Relaxed structures from a DFT study of InP (F-43m) with Ge on 3.12% of the In sites (6.1×10²⁰ cm⁻³); periodic array of neutral dopants, at the undoped r2SCAN+rVV10 lattice

They can include metastable forms, forms that only their symmetry keeps from distorting, and reference structures, such as a clean host or a free molecule. Many lattices were held, and may come from another functional.

A doped cell (1 Ge, 31 In and 32 P atoms), relaxed in r2SCAN on the undoped crystal's lattice:
64
Lattice="11.7714 0 0 0 11.7714 0 0 0 11.7714" pbc="T T T"
Ge 0 0 0
In 5.886 0 0
In 8.844 2.927 0.005
In 0 5.886 0
In 5.886 5.886 0
In 2.927 8.844 0.005
P 1.408 1.408 1.408
P 10.363 10.363 1.408
P 7.356 1.471 1.471
P 4.404 4.404 1.467
P 10.301 4.415 1.471
P 1.471 7.356 1.471
P 7.367 7.367 1.467
P 4.415 10.301 1.471
In 8.844 0.005 2.927
In 5.882 2.944 2.944
In 11.766 2.927 2.927
In 2.944 5.882 2.944
In 8.828 5.889 2.944
In 0.005 8.844 2.927
In 5.889 8.828 2.944
In 2.927 11.766 2.927
P 4.404 1.467 4.404
P 10.301 1.471 4.415
P 1.467 4.404 4.404
P 7.357 4.414 4.414
P 4.414 7.357 4.414
P 10.304 7.367 4.404
P 1.471 10.301 4.415
P 7.367 10.304 4.404
In 0 0 5.886
In 5.886 0 5.886
In 2.944 2.944 5.882
In 8.828 2.944 5.889
In 0 5.886 5.886
In 5.886 5.886 5.886
In 2.944 8.828 5.889
In 8.828 8.828 5.882
P 1.471 1.471 7.356
P 7.367 1.467 7.367
P 4.414 4.414 7.357
P 10.304 4.404 7.367
P 1.467 7.367 7.367
P 7.357 7.357 7.357
P 4.404 10.304 7.367
P 10.301 10.301 7.356
In 2.927 0.005 8.844
In 0.005 2.927 8.844
In 5.889 2.944 8.828
In 2.944 5.889 8.828
In 8.828 5.882 8.828
In 5.882 8.828 8.828
In 11.766 8.844 8.844
In 8.844 11.766 8.844
P 4.415 1.471 10.301
P 1.471 4.415 10.301
P 7.367 4.404 10.304
P 4.404 7.367 10.304
P 10.301 7.356 10.301
P 7.356 10.301 10.301
P 10.363 1.408 10.363
P 1.408 10.363 10.363
In 2.927 2.927 11.766
In 8.844 8.844 11.766
